Relaxed structures: RhCo2

The amount of Ni in RhCo2 was varied, by putting it in place of one Rh atom (site 2 of 4) in cells of 36 and 12 atoms. In each cell the atoms and the lattice relaxed.

Ni substituting for Rh (site 2 of 4) in RhCo2 (P3m1), 8.33% Ni, spin-polarized, relaxed in PBEsol (VASP):
{"group": "P31m", "cell": {"a": 4.44, "c": 24.395}, "sites": [["Co", "1a", 0, 0, 0.046], ["Co", "1a", 0, 0, 0.2041], ["Co", "1a", 0, 0, 0.5436], ["Co", "1a", 0, 0, 0.7017], ["Co", "1a", 0, 0, 0.8741], ["Co", "2b", "1/3", "2/3", 0.046], ["Co", "2b", "1/3", "2/3", 0.2039], ["Co", "2b", "1/3", "2/3", 0.5427], ["Co", "2b", "1/3", "2/3", 0.7016], ["Co", "2b", "1/3", "2/3", 0.874], ["Co", "3c", 0, 0.3278, 0.4647], ["Co", "3c", 0, 0.3336, 0.1252], ["Co", "3c", 0, 0.3339, 0.6233], ["Ni", "1a", 0, 0, 0.3811], ["Rh", "2b", "1/3", "2/3", 0.3809], ["Rh", "3c", 0, 0.331, 0.2892], ["Rh", "3c", 0, 0.3333, 0.7881], ["Rh", "3c", 0, 0.3333, 0.9598]]}

Ni substituting for Rh (site 2 of 4) in RhCo2 (P3m1), 25% Ni, spin-polarized, relaxed in PBEsol (VASP):
12
Lattice="2.5538 0 0 -1.2769 2.2116 0 0 0 24.2127" pbc="T T T"
Co 1.277 0.737 1.147
Co 0 0 3.078
Co 1.277 0.737 5.013
Rh 0 0 7.095
Ni 1.277 0.737 9.226
Co 0 0 11.165
Co 1.277 0.737 13.079
Co 0 0 15.039
Co 1.277 0.737 16.953
Rh 0 0 19.064
Co 1.277 0.737 21.161
Rh 0 0 23.254
